ZrTa3AlC5 (R3m)

ZrTa3AlC5 was modelled from ZrTa3TiC5 (R3m; itself made from TaC by substitution) by replacing Ti by Al.

VASP relaxed the cell in LDA, with PBE PAW potentials (C, Al, Zr_sv, Ta_pv), a 520 eV cutoff, Gaussian smearing of 0.1 eV. A copy was also relaxed with the machine-learned potential PET-OMat-S.

Computing times, on virtual CPUs of a shared server
Method | k-points | One run
LDA (VASP) | 11×11×11 | 3.1 min on 4 CPUs
PET-OMat-S | n/a | under 1 s on 1 CPU
One run is the wall time to compute the 10-atom cell from scratch, at fixed geometry with those k-points, plus any analysis of its bands, orbitals and charges, which differs between methods.

The density of states is a broadened average over interpolated bands, and can be 20% or more from the value at the Fermi level itself. The formation energy's elemental references include diamond-cubic C.

The crystal is trigonal (R3m). Its primitive cell in extended XYZ format, in Å:
10
Lattice="3.1369 0 0 -1.5685 -2.7167 0 0 1.8111 -12.7752" pbc="T T T"
C 1.568 -0.906 -1.169
C 0 0 -3.972
C 1.568 0.906 -6.476
C 1.568 -0.906 -8.901
C 0 0 -11.416
Al 0 0 -7.684
Zr 0 -1.811 -2.573
Ta 1.568 -0.906 -12.693
Ta 1.568 -0.906 -5.236
Ta 1.568 0.906 -10.142

At 0 K, PET-OMat-S finds no imaginary vibration in a supercell of 40 atoms.

Property | Method and value
Formation energy (eV/atom) | LDA gives −0.533, PET-OMat-S gives −0.512
Volume per atom (Å³) | LDA gives 10.89, PET-OMat-S gives 11.31
Bulk modulus (GPa) | PET-OMat-S gives 258
Density of states at E_F (states/eV per atom) | LDA gives 0.22

It has no band gap in LDA, and the states at the Fermi level are mainly Ta d and C p.